Relaxed structures: Sc4O3S3

One point defect at a time was put into Sc4O3S3: O vacancy; Sc interstitial. The perfect cell has 30 atoms. Its lattice was held, and the atoms relaxed.

Sc4O3S3 (R32), relaxed in r2SCAN (VASP):
{"group": "R32", "cell": {"a": 5.85, "c": 16.21}, "sites": [["O", "9d", 0, 0.2983, 0], ["S", "9e", 0, 0.6969, 0.5], ["Sc", "6c", 0, 0, 0.0865], ["Sc", "6c", 0, 0, 0.3773]]}

Sc4O3S3 (R32), relaxed in PBEsol (VASP):
{"group": "R32", "cell": {"a": 5.793, "c": 16.105}, "sites": [["O", "9d", 0, 0.2991, 0], ["S", "9e", 0, 0.6989, 0.5], ["Sc", "6c", 0, 0, 0.0865], ["Sc", "6c", 0, 0, 0.3761]]}

A neutral O vacancy in Sc4O3S3 (R32), 30-atom cell, relaxed in r2SCAN (VASP):
{"group": "C2", "cell": {"a": 10.132, "b": 5.85, "c": 16.21, "beta": 90.0}, "sites": [["O", "4c", 0.0147, 0.9833, 0.8346], ["O", "4c", 0.1452, 0.4813, 0.5008], ["O", "4c", 0.1652, 0.5364, 0.8338], ["O", "4c", 0.1861, 0.482, 0.1666], ["S", "2a", 0, 0.6364, 0], ["S", "4c", 0.0219, 0.6881, 0.3302], ["S", "4c", 0.1525, 0.1844, 0.9999], ["S", "4c", 0.1698, 0.1813, 0.6698], ["S", "4c", 0.1729, 0.1347, 0.3372], ["Sc", "4c", 0.0015, 0.3334, 0.1223], ["Sc", "4c", 0.0069, 0.3506, 0.4119], ["Sc", "4c", 0.1648, 0.8363, 0.9201], ["Sc", "4c", 0.167, 0.8278, 0.7476], ["Sc", "4c", 0.1686, 0.8344, 0.2095], ["Sc", "4c", 0.1883, 0.8106, 0.4511]]}

A neutral O vacancy in Sc4O3S3 (R32), 30-atom cell, relaxed in PBEsol (VASP):
{"group": "C2", "cell": {"a": 10.033, "b": 5.793, "c": 16.105, "beta": 90.0}, "sites": [["O", "4c", 0.0146, 0.9836, 0.8346], ["O", "4c", 0.1445, 0.4826, 0.5012], ["O", "4c", 0.1653, 0.5351, 0.8338], ["O", "4c", 0.1855, 0.4824, "1/6"], ["S", "2a", 0, 0.6338, 0], ["S", "4c", 0.0229, 0.691, 0.3299], ["S", "4c", 0.1517, 0.1852, 0.0002], ["S", "4c", 0.1695, 0.1804, 0.6692], ["S", "4c", 0.1723, 0.1311, 0.3377], ["Sc", "4c", 0.0012, 0.333, 0.1234], ["Sc", "4c", 0.0072, 0.3548, 0.4117], ["Sc", "4c", 0.1642, 0.8369, 0.92], ["Sc", "4c", 0.1683, 0.8342, 0.208], ["Sc", "4c", 0.1689, 0.8266, 0.7476], ["Sc", "4c", 0.1899, 0.809, 0.4518]]}

A neutral Sc interstitial in Sc4O3S3 (R32), 30-atom cell, relaxed in r2SCAN (VASP):
31
Lattice="-2.9249 -5.066 0 2.9249 -5.066 0 0 0 16.2097" pbc="T T T"
O -1.15 -5.047 0.09
O 2.021 -3.539 0.09
O -0.871 -1.547 0.09
Sc 0 -6.755 0.8
Sc 0 0 1.472
S 0.87 -8.283 2.741
S -1.759 -6.744 2.741
S 0.889 -5.237 2.741
Sc 0 -3.377 3.971
Sc 0 -6.755 4.733
O -0.89 -4.871 5.353
O 1.738 -3.401 5.353
O -0.849 -1.86 5.353
Sc 0 0 6.017
Sc 0 -3.377 6.729
S 0.844 -8.464 7.935
S -1.902 -6.631 7.935
S 1.058 -5.169 7.935
Sc 0 -6.755 9.494
Sc 0 0 9.54
O -0.767 -8.418 10.871
O 1.824 -6.587 10.871
O -1.057 -5.259 10.871
Sc 0 -3.377 11.663
Sc 0 -6.755 12.185
Sc 0 0 12.163
S 0.863 -4.952 13.607
S -1.795 -3.338 13.607
S 0.932 -1.843 13.607
Sc 0 0 15.021
Sc 0 -3.377 15.68
